Relaxed structures: PtTeSe4

In PtTeSe4, a fraction x of the Se atoms was replaced by S. Every composition used one cell of 12 atoms with 8 of these sites, and the atoms and the lattice relaxed.

PtTeSe4 (P-1), relaxed in r2SCAN+rVV10:
{"group": "P-1", "cell": {"a": 3.798, "b": 6.328, "c": 6.588, "alpha": 100.58, "beta": 90.01, "gamma": 107.46}, "sites": [["Pt", "1a", 0, 0, 0], ["Se", "2i", 0.1328, 0.2657, 0.3477], ["Se", "2i", 0.3791, 0.7581, 0.092], ["Te", "1f", 0.5, 0, 0.5]]}

PtTeSe3S (P1), relaxed in rVV10:
12
Lattice="2.0332 5.8692 -0.1496 7.6837 -0.1628 -0.0177 -3.8287 1.261 -6.6036" pbc="T T T"
Pt 2.02 7.045 -6.754
Pt -1.769 7.121 -6.726
Se 3.925 5.388 -6.105
S 0.104 5.636 -6.104
S 3.9 2.16 -4.399
Se 0.027 2.429 -4.351
Te 0.107 6.5 -3.491
Te 1.938 0.569 -3.316
Se 5.813 4.556 -2.423
Se 2.038 4.674 -2.416
Se 5.793 1.43 -0.655
Se 1.952 1.589 -0.622

Pt2Te2Se3S5 (P1), relaxed in rVV10:
12
Lattice="1.9741 5.7856 -0.1579 7.5653 -0.1979 -0.0187 -3.7741 1.2766 -6.4832" pbc="T T T"
Pt 3.792 1.082 -6.481
Se 0.048 5.349 -6.013
S 3.842 5.487 -6.005
S 3.85 2.192 -4.307
S 0.025 2.255 -4.306
Te 5.668 0.476 -3.268
Te 1.903 0.558 -3.258
Se 1.927 4.557 -2.407
S 5.73 4.643 -2.385
S 1.919 1.382 -0.615
Se 5.723 1.53 -0.608
Pt 3.782 -0.094 -0.009

PtTeSeS3 (P-1), relaxed in rVV10:
{"group": "P-1", "cell": {"a": 6.094, "b": 7.546, "c": 7.56, "alpha": 60.14, "beta": 70.97, "gamma": 72.68}, "sites": [["Pt", "1a", 0, 0, 0], ["Pt", "1c", 0, 0.5, 0], ["S", "2i", 0.2303, 0.6504, 0.0881], ["S", "2i", 0.255, 0.1115, 0.6514], ["S", "2i", 0.2557, 0.6143, 0.6516], ["Se", "2i", 0.2721, 0.1427, 0.0842], ["Te", "1b", 0, 0, 0.5], ["Te", "1g", 0, 0.5, 0.5]]}

PtTeS4 (P-1), relaxed in r2SCAN+rVV10:
{"group": "P-1", "cell": {"a": 3.647, "b": 6.061, "c": 6.327, "alpha": 79.36, "beta": 89.98, "gamma": 72.49}, "sites": [["Pt", "1a", 0, 0, 0], ["S", "2i", 0.1296, 0.7407, 0.347], ["S", "2i", 0.3818, 0.2363, 0.0928], ["Te", "1f", 0.5, 0, 0.5]]}

PtTeS4 (P-1), relaxed in rVV10:
{"group": "P-1", "cell": {"a": 3.719, "b": 6.011, "c": 6.501, "alpha": 78.9, "beta": 89.99, "gamma": 72.0}, "sites": [["Pt", "1a", 0, 0, 0], ["S", "2i", 0.132, 0.7359, 0.3467], ["S", "2i", 0.3794, 0.2412, 0.0922], ["Te", "1f", 0.5, 0, 0.5]]}
